Computed properties of Sr3Zn3Cd2InGa6 (C2)

This crystal was modelled from SrZnInGa2 (Imm2) by replacing 66.7% of the In by Cd in an ordered pattern.

The geometry is from r2SCAN (VASP, 450 eV cutoff) under symmetry constraints. Values from PBEsol (Quantum ESPRESSO) and the machine-learned potential PET-MAD-S 1.6 follow a separate relaxation.

Computing times, on virtual CPUs of a shared Intel Xeon server
Method | k-points | One run
r2SCAN (VASP) | 6×6×4 | not given
PBEsol (Quantum ESPRESSO) | 6×6×4 | 11 min on 16 CPUs
PET-MAD-S 1.6 | n/a | under 1 s on 1 CPU
One run is the wall time to compute the 15-atom cell from scratch, at fixed geometry with those k-points, plus any analysis of its bands, orbitals and charges, which differs between methods.

The density of states is a broadened average over interpolated bands, and can be 20% or more from the value at the Fermi level itself.

The crystal is monoclinic (C2). Its primitive cell in extended XYZ format, in Å:
15
Lattice="-4.3683 -4.4139 0 2.1841 2.2069 5.6574 -8.7592 4.4365 0" pbc="T T T"
Zn -4.359 0.005 4.394
Zn -4.401 4.431 4.394
Zn 0 0 4.396
Ga -2.184 -2.207 1.234
Ga -6.55 -2.212 1.23
Ga -6.577 2.235 1.23
Ga -4.35 -2.223 2.848
Ga -4.38 2.218 2.849
Ga -8.778 2.245 2.848
Sr -2.184 -2.207 5.648
Sr -2.191 2.217 5.651
Sr -6.568 2.22 5.651
Cd -2.185 0.005 2.828
Cd -6.575 4.431 2.828
In -6.564 0.011 2.838

At 0 K, PET-MAD-S 1.6 finds no imaginary vibration in a supercell of 60 atoms.

Method | Formation energy (eV/atom) | Volume per atom (Å³) | Bulk modulus (GPa) | Density of states within 0.4 eV of E_F (states/eV per atom)
r2SCAN | −0.401 | 21.89 | n/a | 0.32
PBEsol | −0.363 | 21.22 | n/a | 0.33
PET-MAD-S 1.6 | −0.423 | 21.79 | 52 | n/a

It has no band gap in r2SCAN.